Relaxed structures: SrMg2Bi2

Films of SrMg2Bi2 were cut with (100) or (110) faces. Each has the bulk's composition, and bare surfaces. Indices refer to the conventional cell of the ordered crystal (C2/m). The in-plane lattice was held at the bulk's, and all atoms relaxed.

SrMg2Bi2 (C2/m), relaxed in r2SCAN:
{"group": "C2/m", "cell": {"a": 7.085, "b": 6.162, "c": 7.595, "beta": 104.83}, "sites": [["Bi", "4i", 0.1743, 0.5, 0.2541], ["Mg", "4h", 0, 0.2461, 0.5], ["Sr", "2a", 0, 0, 0]]}

SrMg2Bi2 (C2/m), relaxed in PBEsol:
{"group": "C2/m", "cell": {"a": 6.926, "b": 6.171, "c": 7.528, "beta": 106.26}, "sites": [["Bi", "4i", 0.1621, 0.5, 0.2446], ["Mg", "4h", 0, 0.2453, 0.5], ["Sr", "2a", 0, 0, 0]]}

SrMg2Bi2 (C2/m), relaxed in r2SCAN+D4:
{"group": "C2/m", "cell": {"a": 7.037, "b": 6.145, "c": 7.573, "beta": 105.09}, "sites": [["Bi", "4i", 0.1724, 0.5, 0.2529], ["Mg", "4h", 0, 0.2461, 0.5], ["Sr", "2a", 0, 0, 0]]}

The (100) surface of SrMg2Bi2 (C2/m), 9.8 Å film, relaxed in r2SCAN:
15
Lattice="7.5949 0.0028 0 -0.003 6.1619 0 0 0 21.6147" pbc="T T F"
Bi 2.51 0.005 6.407
Sr 1.149 3.085 7.456
Mg 4.548 1.468 7.68
Mg 4.546 4.706 7.68
Bi 6.982 0.007 8.45
Bi 3.522 3.086 9.882
Sr 1.972 0.005 10.807
Mg 5.769 1.475 10.807
Mg 5.767 4.699 10.807
Bi 0.419 3.085 11.733
Bi 4.557 0.006 13.164
Mg 6.99 1.469 13.934
Mg 6.988 4.707 13.934
Sr 2.792 3.086 14.159
Bi 1.434 0.005 15.208

The (100) surface of SrMg2Bi2 (C2/m), 9.8 Å film, relaxed in PBEsol:
15
Lattice="7.5296 0.0034 0 -0.0025 6.1718 0 0 0 21.6147" pbc="T T F"
Bi 2.321 6.171 6.602
Sr 1.011 3.09 7.688
Mg 4.434 1.48 7.759
Mg 4.439 4.699 7.756
Bi 6.905 0.01 8.429
Bi 3.456 3.092 10.003
Sr 1.955 0.005 10.807
Mg 5.718 1.46 10.808
Mg 5.719 4.725 10.806
Bi 0.452 3.089 11.612
Bi 4.534 0.003 13.185
Mg 6.998 1.486 13.858
Sr 2.897 3.092 13.927
Mg 7.003 4.705 13.855
Bi 1.587 0.01 15.012

The (110) surface of SrMg2Bi2 (C2/m), 9.0 Å film, relaxed in r2SCAN:
10
Lattice="7.595 0.0665 0 -0.9487 4.5962 0 0 0 20.5804" pbc="T T F"
Bi 6.198 1.14 6.459
Mg 4.182 3.103 6.851
Sr -0.361 3.743 8.493
Mg 4.865 0.79 9.045
Bi 2.674 2.686 9.376
Bi 6.916 1.273 11.204
Mg 4.725 3.169 11.536
Sr 2.357 0.15 12.087
Mg 5.408 0.856 13.73
Bi 3.392 2.819 14.121

The (110) surface of SrMg2Bi2 (C2/m), 9.0 Å film, relaxed in PBEsol:
10
Lattice="7.5296 0.0084 0 -0.9752 4.5345 0 0 0 20.5804" pbc="T T F"
Bi 6.161 1.117 6.472
Mg 4.103 3.026 6.876
Sr -0.384 3.766 8.502
Mg 4.833 0.745 9.059
Bi 2.58 2.568 9.388
Bi 6.899 1.26 11.193
Mg 4.645 3.083 11.521
Sr 2.332 0.053 12.078
Mg 5.376 0.802 13.704
Bi 3.318 2.711 14.109

The (110) surface of SrMg2Bi2 (C2/m), 9.0 Å film, relaxed in r2SCAN+D4:
10
Lattice="7.5686 0.0557 0 -0.9518 4.5736 0 0 0 20.5804" pbc="T T F"
Bi 6.182 1.145 6.464
Mg 4.161 3.091 6.856
Sr -0.349 3.764 8.486
Mg 4.852 0.784 9.049
Bi 2.654 2.657 9.376
Bi 6.897 1.268 11.205
Mg 4.699 3.141 11.531
Sr 2.332 0.105 12.094
Mg 5.39 0.835 13.724
Bi 3.369 2.781 14.116
